Relaxed structures: Na3VO4

One point defect at a time was put into strained Na3VO4: O vacancy; V-on-Na antisite (site 1 of 2); H interstitial. The perfect cell has 32 atoms. Its lattice was held, and the atoms relaxed.

Na3VO4 (I-42m), under +2.4% of biaxial strain in the (001) plane, relaxed in PBEsol:
{"group": "I-42m", "cell": {"a": 5.119, "c": 9.166}, "sites": [["Na", "2b", 0, 0, 0.5], ["Na", "4d", 0, 0.5, 0.25], ["O", "8i", 0.1964, 0.1964, 0.1055], ["V", "2a", 0, 0, 0]]}

A neutral O vacancy in Na3VO4 (I-42m), under +2.4% of biaxial strain in the (001) plane, 32-atom cell, relaxed in PBEsol:
31
Lattice="-5.1189 -5.1189 0 5.1189 -5.1189 0 -5.1189 0 9.1663" pbc="T T T"
V -5.101 -5.136 0.026
Na -2.514 -2.604 0.037
O -1.016 -6.108 0.946
O 0.989 -4.103 0.946
O -4.068 -4.163 0.998
O -0.956 -1.051 0.998
Na 0.016 -7.68 2.247
Na 2.561 -5.135 2.247
Na -2.533 -5.174 2.362
Na 0.056 -2.586 2.362
O -1.502 -8.736 3.561
O 1.539 -6.657 3.607
O -1.577 -3.542 3.605
Na -0.017 -5.102 4.508
V -2.425 -7.812 4.65
V -2.578 -2.54 4.578
Na -5.21 -5.027 4.763
O -3.665 -8.654 5.466
O -1.583 -6.573 5.466
O -3.579 -3.545 5.555
O -1.574 -1.54 5.555
Na -7.728 -5.088 6.846
Na -5.15 -2.509 6.846
Na -5.142 -7.677 6.89
Na -2.561 -5.096 6.89
O -6.104 -4.134 8.128
O -4.089 -6.149 8.219
O -4.122 -0.997 8.175
O -1.007 -4.112 8.265
V -5.117 -5.121 9.139
Na -2.577 -2.542 9.165

A neutral V-on-Na antisite (site 1 of 2) in Na3VO4 (I-42m), under +2.4% of biaxial strain in the (001) plane, 32-atom cell, spin-polarized, relaxed in PBEsol:
{"group": "I-4", "cell": {"a": 7.239, "c": 18.333}, "sites": [["Na", "2a", 0, 0, 0], ["Na", "2c", 0, 0.5, 0.25], ["Na", "2d", 0, 0.5, 0.75], ["Na", "4e", 0, 0, 0.2396], ["Na", "4f", 0, 0.5, 0.5077], ["Na", "8g", 0.2375, 0.2537, 0.3776], ["O", "8g", 0.0492, 0.7328, 0.8343], ["O", "8g", 0.0504, 0.2087, 0.5619], ["O", "8g", 0.0527, 0.2611, 0.0701], ["O", "8g", 0.0564, 0.7559, 0.3183], ["V", "2b", 0, 0, 0.5], ["V", "8g", 0.2396, 0.7532, 0.3787]]}

A neutral H interstitial in Na3VO4 (I-42m), under +2.4% of biaxial strain in the (001) plane, 32-atom cell, spin-polarized, relaxed in PBEsol:
33
Lattice="-5.1189 -5.1189 0 5.1189 -5.1189 0 -5.1189 0 9.1663" pbc="T T T"
V -0.053 -5.222 0.03
Na 2.26 -7.625 0.128
O 0.947 -4.054 0.927
O -1.087 -1.107 0.892
O -1.118 -6.174 0.979
O -4.245 -4.163 1.042
Na 2.49 -5.101 2.216
Na -0.108 -7.687 2.346
Na -2.614 -5.117 2.336
Na -0.03 -2.568 2.3
O -1.646 -8.714 3.622
O -3.645 -6.683 3.644
O 1.522 -6.678 3.573
O -1.564 -3.543 3.644
V -2.607 -7.67 4.592
Na -5.2 -5.141 4.56
Na 0.024 -5.073 4.564
V -2.608 -2.547 4.576
O -1.56 -6.629 5.474
O -3.625 -3.582 5.503
O -3.567 -8.652 5.627
O -1.66 -1.522 5.584
Na -5.102 -2.454 6.742
Na -5.213 -7.697 6.856
Na -2.616 -5.141 6.855
Na -7.637 -5.021 6.997
O -4.181 -6.155 8.148
O -1.068 -4.133 8.199
O -4.147 -0.979 8.188
O -6.135 -3.712 8.425
H -5.718 -2.968 8.938
V -0.078 -5.148 9.165
Na -2.634 -2.587 9.155
